Orthorhombic Sn2SbS2Cl3 from first principles

This crystal was built from Sn2SbS2I3 (Cmc21) by replacing I by Cl.

How was it computed?
We optimised the atoms and lattice with plane-wave rev-vdW-DF2 in VASP, keeping the symmetry. We then ran the hybrid HSE06@PBE (GPAW) and PBE (GPAW) on the result.

Computing times, on virtual CPUs of a shared server
Method | k-points | One run
rev-vdW-DF2 (VASP) | 6×6×2 | not given
PBE (GPAW) | 6×6×2 | 4.9 min on 6 CPUs
HSE06@PBE (GPAW) | 4×4×1 | 8.7 min on 6 CPUs
One run is the wall time to compute the 16-atom cell from scratch, at fixed geometry with those k-points, plus any analysis of its bands, orbitals and charges, which differs between methods.

The formation energy's elemental references include the S8 molecule. In rev-vdW-DF2, the valence edge lies off the points of symmetry and was only roughly located, which at times puts the hole mass 10% or more off.

Where are the atoms?
The crystal is orthorhombic (Cmc21). Its primitive cell in POSCAR format:
Sn2SbS2Cl3
1.0
2.0145 -6.9187 0
2.0145 6.9187 0
0 0 16.1143
S Sn Sb Cl
4 4 2 6
Direct
0.3284 0.6716 0.4147
0.7967 0.2033 0.5962
0.2033 0.7967 0.0962
0.6716 0.3284 0.9147
0.947 0.053 0.4946
0.1945 0.8055 0.5347
0.8055 0.1945 0.0347
0.053 0.947 0.9946
0.2319 0.7681 0.2862
0.7681 0.2319 0.7862
0.8496 0.1504 0.2358
0.1504 0.8496 0.7358
0.6149 0.3851 0.3506
0.5032 0.4968 0.603
0.4968 0.5032 0.103
0.3851 0.6149 0.8506

Sb has 4 Cl at 2.72 to 2.79 and 2 S at 2.46 to 3.09 Å.

What does the calculation predict?
Property | Method and value
Band gap (eV) | rev-vdW-DF2 gives 0.82, HSE06@PBE gives 1.39, PBE gives 0.83
Formation energy (eV/atom) | rev-vdW-DF2 gives −0.770
Volume per atom (Å³) | rev-vdW-DF2 gives 28.07
Harmonic-mean electron mass (m_e) | rev-vdW-DF2 gives 0.427, PBE gives 0.437
Harmonic-mean hole mass (m_e) | rev-vdW-DF2 gives 1.92, PBE gives 2.36

In rev-vdW-DF2 the gap is indirect; the valence edge is mainly S p and Sn s.